LaCu3 (P63/mmc)

LaCu3 was modelled from LaAu3 (P63/mmc) by replacing Au by Cu.

How was it computed?
r2SCAN: meta-GGA DFT, gave the structure
HSE06: hybrid DFT, relaxed for itself
PBEsol: plane-wave DFT, relaxed for itself
PET-OMat-S: machine-learned potential, relaxed for itself

Computing times, on virtual CPUs of a shared AMD EPYC server
Method | k-points | One run
r2SCAN | 7×7×9 | 40 s on 1 CPU
PBEsol | 7×7×9 | 25 s on 1 CPU
r2SCAN+SOC | 7×7×9 | 69 s on 4 CPUs
HSE06 | 6×6×7 | 35 s on 8 CPUs
PET-OMat-S | n/a | under 1 s on 1 CPU
One run is the wall time to compute the 8-atom cell from scratch, at fixed geometry with those k-points, plus any analysis of its bands, orbitals and charges, which differs between methods.

r2SCAN: This metal's shear constants change too much with the k-mesh or smearing to give. HSE06 tends to make a metal's bands too wide and its moments too large, so a GGA is often nearer to measurement. The density of states is a broadened average over interpolated bands, and can be 20% or more from the value at the Fermi level itself.

Where are the atoms?
The crystal is hexagonal (P63/mmc). Its primitive cell in extended XYZ format, in Å:
8
Lattice="6.3748 0 0 -3.1874 5.5207 0 0 0 4.2717" pbc="T T T"
La 0 3.681 1.068
La 3.187 1.84 3.204
Cu 3.187 4.106 1.068
Cu 0 1.415 3.204
Cu -1.962 4.813 3.204
Cu 5.15 0.707 1.068
Cu 1.225 0.707 1.068
Cu 1.962 4.813 3.204

What does the calculation predict?
Property | Method and value
Formation energy (eV/atom) | r2SCAN gives −0.084, HSE06 gives −0.103, PBEsol gives −0.055, PET-OMat-S gives −0.127
Volume per atom (Å³) | r2SCAN gives 18.79, HSE06 gives 19.38, PBEsol gives 18.09, PET-OMat-S gives 18.89
Bulk modulus (GPa) | r2SCAN gives 75, HSE06 gives 67, PBEsol gives 79, PET-OMat-S gives 73
Density of states within 0.4 eV of E_F (states/eV per atom) | r2SCAN gives 0.57, HSE06 gives 0.44, PBEsol gives 0.59

It has no band gap in r2SCAN, and the states at the Fermi level are mainly La d and Cu s. It has none in HSE06 either.

What is known of its stability?
At 0 K, PBEsol finds no imaginary vibration at the zone centre.